Crystal record: La2Co2Ge2N (C2/m)

The starting structure is a calculated one from the Alexandria database (agm004544334).

How was it computed?
We optimised the atoms and lattice with plane-wave r2SCAN in our DFT code, keeping the symmetry. We then ran the hybrid HSE06 (our DFT code) on the result. For comparison we relaxed it with PBEsol (our DFT code) and the machine-learned potential SevenNet-0.

Computing times, on virtual CPUs of a shared AMD EPYC server
Method | k-points | One run
r2SCAN (our DFT code) | 10×10×7 | 89 s on 2 CPUs
r2SCAN (VASP) | 10×10×7 | not given
PBEsol (our DFT code) | 10×10×7 | 97 s on 1 CPU
HSE06 (our DFT code) | 10×10×7 | 1.7 min on 12 CPUs
SevenNet-0 | n/a | under 1 s on 1 CPU
PBEsol+DMFT (w2dynamics) | 10×10×10 | not given
One run is the wall time to compute the 7-atom cell from scratch, at fixed geometry with those k-points, plus any analysis of its bands, orbitals and charges, which differs between methods. DMFT's k-points and times are for primitive cells, which can have fewer atoms, and one run covers its bands and all the iterations of its loop.

The properties listed below are for a state with no moment on Co. HSE06 tends to make a metal's bands too wide and its moments too large, so a GGA is often nearer to measurement. The density of states is a broadened average over interpolated bands, and can be 20% or more from the value at the Fermi level itself.

Where are the atoms?
The crystal is monoclinic (C2/m). Its primitive cell in extended XYZ format, in Å:
7
Lattice="5.6054 -1.9643 0.0503 5.6054 1.9643 0.0503 -4.2275 0 5.6825" pbc="T T T"
N 0 0 0
Co 1.775 0 0.399
Co 5.209 0 5.384
Ge -1.047 0 4.202
Ge 8.03 0 1.582
La 1.996 0 4.083
La 4.988 0 1.701

What does the calculation predict?
Formation energy (eV/atom): r2SCAN gives −0.744, PBEsol gives −0.813, SevenNet-0 gives −0.808
Volume per atom (Å³): r2SCAN gives 18.00, PBEsol gives 17.34, SevenNet-0 gives 18.31
Bulk modulus (GPa): PBEsol gives 104, SevenNet-0 gives 78
Density of states at E_F (states/eV per atom): r2SCAN gives 0.80, HSE06 gives 0.59, PBEsol gives 0.84
Shear modulus (GPa): PBEsol gives 49, SevenNet-0 gives 25
Debye temperature from elasticity (K): PBEsol gives 328, SevenNet-0 gives 236
Highest phonon at Γ (cm⁻¹): PBEsol gives 737, SevenNet-0 gives 670

It has no band gap in r2SCAN. It has none in HSE06 either. Dynamical mean-field theory (PBEsol+DMFT in w2dynamics; U = 8.1 eV and J = 0.88 eV on Co d; a static U of 6 eV on N p; no 4f states) describes the paramagnet at 600 K. Such results depend on U and J, and some true Mott insulators stay metals. The paramagnet is a Fermi liquid. It has a mass enhancement of 1.4 and no large unscreened d moment.

What is known of its stability?
At 0 K, PBEsol finds no imaginary vibration at the zone centre.